Relaxed structures: Ir2RhNiAl4

Biaxial strain was applied to Ir2RhNiAl4 in the (001) plane. Positive strain is tensile. The atoms and the rest of the lattice relaxed, so that the only stress is the imposed one.

Ir2RhNiAl4 (P4mm), +0.75% biaxial strain in the (001) plane, relaxed in PBE (VASP):
{"group": "P4mm", "cell": {"a": 3.007, "c": 11.794}, "sites": [["Al", "1b", 0.5, 0.5, 0.1308], ["Al", "1b", 0.5, 0.5, 0.3835], ["Al", "1b", 0.5, 0.5, 0.6141], ["Al", "1b", 0.5, 0.5, 0.8719], ["Ir", "1a", 0, 0, 0.0008], ["Ir", "1a", 0, 0, 0.7431], ["Ni", "1a", 0, 0, 0.4992], ["Rh", "1a", 0, 0, 0.2566]]}

Ir2RhNiAl4 (P4mm), +1.5% biaxial strain in the (001) plane, relaxed in PBE (VASP):
{"group": "P4mm", "cell": {"a": 3.03, "c": 11.688}, "sites": [["Al", "1b", 0.5, 0.5, 0.131], ["Al", "1b", 0.5, 0.5, 0.3832], ["Al", "1b", 0.5, 0.5, 0.6142], ["Al", "1b", 0.5, 0.5, 0.8718], ["Ir", "1a", 0, 0, 0.0008], ["Ir", "1a", 0, 0, 0.7426], ["Ni", "1a", 0, 0, 0.4993], ["Rh", "1a", 0, 0, 0.257]]}

Ir2RhNiAl4 (P4mm), +2.25% biaxial strain in the (001) plane, relaxed in PBE (VASP):
{"group": "P4mm", "cell": {"a": 3.052, "c": 11.612}, "sites": [["Al", "1b", 0.5, 0.5, 0.1311], ["Al", "1b", 0.5, 0.5, 0.3828], ["Al", "1b", 0.5, 0.5, 0.6145], ["Al", "1b", 0.5, 0.5, 0.8718], ["Ir", "1a", 0, 0, 0.0008], ["Ir", "1a", 0, 0, 0.7425], ["Ni", "1a", 0, 0, 0.4994], ["Rh", "1a", 0, 0, 0.2572]]}

Ir2RhNiAl4 (P4mm), +2.25% biaxial strain in the (001) plane, other dimensions held, relaxed in PBE (VASP):
{"group": "P4mm", "cell": {"a": 3.052, "c": 11.932}, "sites": [["Al", "1b", 0.5, 0.5, 0.1302], ["Al", "1b", 0.5, 0.5, 0.3829], ["Al", "1b", 0.5, 0.5, 0.6151], ["Al", "1b", 0.5, 0.5, 0.872], ["Ir", "1a", 0, 0, 0.0006], ["Ir", "1a", 0, 0, 0.7435], ["Ni", "1a", 0, 0, 0.4995], ["Rh", "1a", 0, 0, 0.2562]]}
